Computed properties of Tl5Cl3Br2 (C2/m)

The starting structure is a calculated one from the Alexandria database (agm005592413).

Method
Structure relaxed by HSE06 in a DFT program. Also run on that structure: r2SCAN+SOC. Relaxed separately: r2SCAN and the machine-learned potential PET-OMat-S.

Computing times, on virtual CPUs of a shared AMD EPYC server
Method | k-points | One run
HSE06 | 6×6×6 | 48 s on 12 CPUs
r2SCAN | 6×6×6 | 2.4 min on 2 CPUs
r2SCAN+SOC | 6×6×6 | 62 s on 4 CPUs
PET-OMat-S | n/a | under 1 s on 1 CPU
One run is the wall time to compute the 10-atom cell from scratch, at fixed geometry with those k-points, plus any analysis of its bands, orbitals and charges, which differs between methods.

The formation energy's elemental references include the Br2 molecule.

Structure
data_Tl5Cl3Br2
_symmetry_space_group_name_H-M 'C2/m'
_symmetry_Int_Tables_number 12
_cell_length_a 16.62
_cell_length_b 4.557
_cell_length_c 11.906
_cell_angle_alpha 90
_cell_angle_beta 126.16
_cell_angle_gamma 90
loop_
_atom_site_label
_atom_site_fract_x
_atom_site_fract_y
_atom_site_fract_z
Cl1 0 0.5 0.5
Cl2 0.1165 0 0.8652
Br1 0.6526 0 0.2572
Tl1 0 0 0
Tl2 0.0942 0 0.4089
Tl3 0.2925 0 0.1992

Stability
At 0 K, PBEsol in a DFT program finds no imaginary vibration at the zone centre.

Properties
Property | Method and value
Band gap (eV) | HSE06 gives 3.10, r2SCAN gives 2.61, r2SCAN+SOC gives 2.51
Formation energy (eV/atom) | HSE06 gives −1.017, r2SCAN gives −1.113, PET-OMat-S gives −1.086
Volume per atom (Å³) | HSE06 gives 36.40, r2SCAN gives 34.81, PET-OMat-S gives 36.67
Bulk modulus (GPa) | PET-OMat-S gives 14
Harmonic-mean hole mass (m_e) | r2SCAN gives 0.53
Shear modulus (GPa) | PET-OMat-S gives 6
Debye temperature from elasticity (K) | PET-OMat-S gives 98

In HSE06 the gap is indirect.